CaY2CrO6 (R-3)

CaY2CrO6 was modelled from CaLa2CrO6 (R-3) by replacing La by Y.

We optimised the atoms and lattice with plane-wave PBEsol in GPAW, keeping the symmetry. For comparison we relaxed it with PBEsol+U (VASP; U = 3.7 eV on Cr d) and the machine-learned potential MACE-MPA-0.

Computing times, on virtual CPUs of a shared server
Method | k-points | One run
PBEsol (GPAW) | 7×7×7 | 2.7 min on 8 CPUs
PBEsol+U (VASP) | 7×7×7 | not given
LAK (VASP) | 7×7×7 | not given
MACE-MPA-0 | n/a | under 1 s on 1 CPU
One run is the wall time to compute the 10-atom cell from scratch, at fixed geometry with those k-points, plus any analysis of its bands, orbitals and charges, which differs between methods.

The density of states is a broadened average over interpolated bands, and can be 20% or more from the value at the Fermi level itself. PBEsol often misses the gap of magnetic compounds like this one. The spins were started parallel, and another order may lie lower.

The crystal is trigonal (R-3). Its primitive cell in JSON:
{"lattice_angstrom": [[2.8412, 1.6404, 4.4519], [-2.8412, 1.6404, 4.4519], [0.0, -3.2808, 4.4519]], "species": ["O", "O", "O", "O", "O", "O", "Ca", "Cr", "Y", "Y"], "fractional": [[0.8032, 0.3445, 0.1089], [0.1089, 0.8032, 0.3445], [0.3445, 0.1089, 0.8032], [0.1968, 0.6555, 0.8911], [0.6555, 0.8911, 0.1968], [0.8911, 0.1968, 0.6555], [0.5, 0.5, 0.5], [0.0, 0.0, 0.0], [0.779, 0.779, 0.779], [0.221, 0.221, 0.221]]}

At 0 K, MACE-MPA-0 finds no imaginary vibration in a supercell of 80 atoms.

Formation energy (eV/atom): PBEsol gives −2.947
Spin moment per atom (μB): PBEsol gives 0.20, PBEsol+U gives 0.20
Volume per atom (Å³): PBEsol gives 12.45, PBEsol+U gives 12.58, MACE-MPA-0 gives 13.06
Bulk modulus (GPa): MACE-MPA-0 gives 107
Density of states at E_F (states/eV per atom): PBEsol gives 0.56, PBEsol+U gives 0.48

It has no band gap in PBEsol, and the states at the Fermi level are mainly Cr d.